Relaxed structures: BaMgPt2Al

In BaMgPt2Al, one Pt atom in 10 was replaced by Fe or Pd. All runs used one cell of 25 atoms, in which the atoms and the lattice relaxed.

Fe substituting for Pt in BaMgPt2Al (I-4m2), 1 in 10, spin-polarized, relaxed in r2SCAN:
25
Lattice="-2.1671 6.5234 5.8032 -6.4898 -2.1706 5.8032 6.4898 2.1706 5.8032" pbc="T T T"
Mg -2.165 0.009 2.876
Al 0.002 2.169 2.874
Pt -0.002 0.016 4.359
Ba 2.144 2.14 5.804
Ba -2.165 2.175 5.793
Pt -4.318 0.004 7.245
Pt -0.012 4.347 7.245
Pt 4.325 4.346 7.193
Pt -0.009 0.008 7.25
Pt -4.32 4.343 7.25
Al -2.166 -0.036 8.706
Mg -4.308 2.174 8.708
Mg -0.022 2.177 8.708
Al -2.163 4.386 8.706
Al 2.158 4.352 8.677
Mg -0.003 6.522 8.698
Pt -6.487 2.166 10.144
Pt 2.157 2.185 10.144
Pt 2.163 6.505 10.162
Fe -2.165 2.175 10.402
Ba -8.623 4.324 11.592
Ba -4.364 4.38 11.592
Ba 0.016 4.381 11.607
Mg -2.165 4.341 14.483
Al -0.003 6.522 14.498

Fe substituting for Pt in BaMgPt2Al (I-4m2), 1 in 10, spin-polarized, relaxed in PBEsol:
25
Lattice="-2.1516 6.4547 5.7043 -6.4509 -2.1502 5.7043 6.4509 2.1502 5.7043" pbc="T T T"
Mg -2.146 0.012 2.824
Al 0.005 2.148 2.823
Pt -0.002 0.014 4.312
Ba 2.137 2.137 5.703
Ba -2.151 2.152 5.698
Ba -2.133 6.436 5.694
Pt 4.3 4.302 7.001
Pt -4.29 0.006 7.087
Pt -0.005 0.012 7.097
Pt -4.297 4.292 7.097
Pt -0.012 4.297 7.087
Al 2.144 4.305 8.527
Mg -0.001 6.454 8.547
Al -2.149 0.02 8.596
Mg -4.256 2.148 8.59
Mg -0.046 2.156 8.59
Al -2.153 4.284 8.596
Pt -6.451 2.141 9.999
Pt 2.149 2.162 9.999
Pt 2.152 6.44 10.017
Fe -2.151 2.152 10.18
Ba -4.321 4.323 11.398
Ba 0.012 4.317 11.408
Mg -2.156 4.292 14.233
Al -0.001 6.454 14.251

Pd substituting for Pt in BaMgPt2Al (I-4m2), 1 in 10, relaxed in r2SCAN:
25
Lattice="-2.1552 6.4907 5.8423 -6.4675 -2.1642 5.8423 6.4675 2.1642 5.8423" pbc="T T T"
Mg -2.163 -0.006 2.928
Al 0.011 2.166 2.925
Pt -0.001 0.003 4.392
Ba -2.156 2.163 5.845
Ba 2.162 2.159 5.845
Pt -4.307 -0.002 7.291
Pt 0.001 0.001 7.293
Pt -4.312 4.326 7.293
Pt -0.004 4.329 7.291
Pt 4.312 4.328 7.329
Al -2.156 -0.041 8.739
Al -2.155 4.368 8.739
Mg -4.306 2.162 8.753
Mg -0.005 2.165 8.753
Al 2.146 4.325 8.768
Mg 0.001 6.491 8.762
Pt -6.455 2.163 10.236
Pd -2.156 2.163 10.242
Pt 2.144 2.164 10.236
Pt 2.157 6.488 10.234
Ba -0.002 0.004 11.68
Ba -4.309 4.323 11.68
Ba -0.006 4.332 11.687
Mg -2.149 4.333 14.612
Al 0.001 6.491 14.61

Pd substituting for Pt in BaMgPt2Al (I-4m2), 1 in 10, relaxed in PBEsol:
25
Lattice="-2.1411 6.4447 5.7666 -6.4241 -2.1485 5.7666 6.4241 2.1485 5.7666" pbc="T T T"
Mg -2.147 -0.004 2.887
Al 0.009 2.15 2.885
Pt -0.001 0.004 4.368
Ba -2.141 2.148 5.769
Ba 2.146 2.145 5.77
Pt -4.278 -0.002 7.165
Pt 0.001 0.002 7.167
Pt -4.284 4.295 7.167
Pt -0.004 4.298 7.165
Pt 4.283 4.297 7.192
Al -2.141 -0.034 8.632
Mg -4.275 2.147 8.644
Mg -0.008 2.15 8.644
Al -2.142 4.331 8.632
Mg 0 6.445 8.649
Al 2.132 4.295 8.652
Pt -6.414 2.147 10.133
Pd -2.141 2.148 10.14
Pt 2.132 2.149 10.133
Pt 2.143 6.441 10.135
Ba -0.002 0.002 11.53
Ba -4.281 4.294 11.53
Ba -0.004 4.3 11.537
Mg -2.136 4.3 14.42
Al 0 6.445 14.42
